Relaxed structures: AgGaSe2

In AgGaSe2, one Ga atom in 8 was replaced by Nb or Re. All runs used one cell of 32 atoms, in which the atoms and the lattice relaxed.

Nb substituting for Ga in AgGaSe2 (I-42d), 1 in 8, spin-polarized, relaxed in r2SCAN:
{"group": "I-4", "cell": {"a": 8.504, "c": 22.247}, "sites": [["Ag", "4e", 0, 0, 0.2476], ["Ag", "4f", 0, 0.5, 0.5047], ["Ag", "8g", 0.2448, 0.254, 0.6259], ["Ga", "2a", 0, 0, 0], ["Ga", "2b", 0, 0, 0.5], ["Ga", "2c", 0, 0.5, 0.25], ["Ga", "8g", 0.2404, 0.2546, 0.3775], ["Nb", "2d", 0, 0.5, 0.75], ["Se", "8g", 0.008, 0.2377, 0.4398], ["Se", "8g", 0.0142, 0.7321, 0.1867], ["Se", "8g", 0.0199, 0.231, 0.9366], ["Se", "8g", 0.023, 0.7437, 0.6856]]}

Nb substituting for Ga in AgGaSe2 (I-42d), 1 in 8, spin-polarized, relaxed in PBEsol:
{"group": "I-4", "cell": {"a": 8.365, "c": 22.429}, "sites": [["Ag", "4e", 0, 0, 0.2482], ["Ag", "4f", 0, 0.5, 0.5036], ["Ag", "8g", 0.2453, 0.2542, 0.626], ["Ga", "2a", 0, 0, 0], ["Ga", "2b", 0, 0, 0.5], ["Ga", "2c", 0, 0.5, 0.25], ["Ga", "8g", 0.2411, 0.2546, 0.3774], ["Nb", "2d", 0, 0.5, 0.75], ["Se", "8g", 0.004, 0.2405, 0.4392], ["Se", "8g", 0.0109, 0.7361, 0.187], ["Se", "8g", 0.0159, 0.2351, 0.9367], ["Se", "8g", 0.0193, 0.7438, 0.6865]]}

Re substituting for Ga in AgGaSe2 (I-42d), 1 in 8, relaxed in r2SCAN:
{"group": "I-4", "cell": {"a": 8.477, "c": 22.159}, "sites": [["Ag", "4e", 0, 0, 0.2497], ["Ag", "4f", 0, 0.5, 0.5012], ["Ag", "8g", 0.2463, 0.2526, 0.626], ["Ga", "2a", 0, 0, 0], ["Ga", "2b", 0, 0, 0.5], ["Ga", "2c", 0, 0.5, 0.25], ["Ga", "8g", 0.247, 0.2494, 0.3759], ["Re", "2d", 0, 0.5, 0.75], ["Se", "8g", 0.0112, 0.2344, 0.4376], ["Se", "8g", 0.0161, 0.7336, 0.1872], ["Se", "8g", 0.0168, 0.2336, 0.9374], ["Se", "8g", 0.0173, 0.7321, 0.6893]]}

Re substituting for Ga in AgGaSe2 (I-42d), 1 in 8, relaxed in PBEsol:
{"group": "I-4", "cell": {"a": 8.341, "c": 22.354}, "sites": [["Ag", "4e", 0, 0, 0.2504], ["Ag", "4f", 0, 0.5, 0.501], ["Ag", "8g", 0.2474, 0.7484, 0.8743], ["Ga", "2a", 0, 0, 0], ["Ga", "2b", 0, 0, 0.5], ["Ga", "2c", 0, 0.5, 0.25], ["Ga", "8g", 0.2469, 0.2485, 0.3757], ["Re", "2d", 0, 0.5, 0.75], ["Se", "8g", 0.0073, 0.238, 0.4375], ["Se", "8g", 0.0119, 0.733, 0.6897], ["Se", "8g", 0.0134, 0.7377, 0.1876], ["Se", "8g", 0.0135, 0.2374, 0.9374]]}
